Computed properties of HfFe2Al (Pm-3m)

This crystal was built from HfCo2Al (Fm-3m) by replacing Co by Fe, then rearranging the Al and Hf atoms into a pattern of space group Pm-3m.

The geometry is from PBEsol (VASP, 450 eV cutoff) under symmetry constraints. Values from the machine-learned potential PET-OMat-S follow a separate relaxation.

Computing times, on virtual CPUs of a shared Intel Xeon server
Method | k-points | One run
PBEsol (VASP) | 6×6×6 | not given
TM (VASP) | 6×6×6 | not given
PET-OMat-S | n/a | under 1 s on 1 CPU
PBEsol+DMFT (w2dynamics) | 6×6×6 | 6.1 min on 8 CPUs
One run is the wall time to compute the 16-atom cell from scratch, at fixed geometry with those k-points, plus any analysis of its bands, orbitals and charges, which differs between methods. DMFT's k-points and times are for primitive cells, which can have fewer atoms, and one run covers its bands and all the iterations of its loop.

The density of states is a broadened average over interpolated bands, and can be 20% or more from the value at the Fermi level itself. The spins were started parallel, and another order may lie lower.

Property | Method and value
Formation energy (eV/atom) | PBEsol gives −0.365, PET-OMat-S gives −0.312
Spin moment per atom (μB) | PBEsol gives 0.07
Volume per atom (Å³) | PBEsol gives 13.17, PET-OMat-S gives 13.69
Bulk modulus (GPa) | PET-OMat-S gives 153
Density of states within 0.4 eV of E_F (states/eV per atom) | PBEsol gives 1.12

It has no band gap in PBEsol, and the states at the Fermi level are mainly Fe d. r2SCAN in the program GPAW has no result, as it didn't converge within the allowed steps. Dynamical mean-field theory (PBEsol+DMFT in w2dynamics; U = 6.6 eV and J = 0.82 eV on Fe d) describes the paramagnet at 600 K. Such results depend on U and J. The paramagnet is a Fermi liquid. It has a mass enhancement of 1.4 and no large unscreened d moment.

At 0 K, PET-OMat-S finds no imaginary vibration at the zone centre. In PBEsol another ordering, of space group Fm-3m, lies 57 meV/atom lower.

data_HfFe2Al
_symmetry_space_group_name_H-M 'Pm-3m'
_symmetry_Int_Tables_number 221
_cell_length_a 5.951
_cell_length_b 5.951
_cell_length_c 5.951
_cell_angle_alpha 90
_cell_angle_beta 90
_cell_angle_gamma 90
loop_
_atom_site_label
_atom_site_fract_x
_atom_site_fract_y
_atom_site_fract_z
Al1 0 0.5 0.5
Hf1 0 0 0
Fe1 0.2584 0.2584 0.2584
Hf2 0 0 0.5
Al2 0.5 0.5 0.5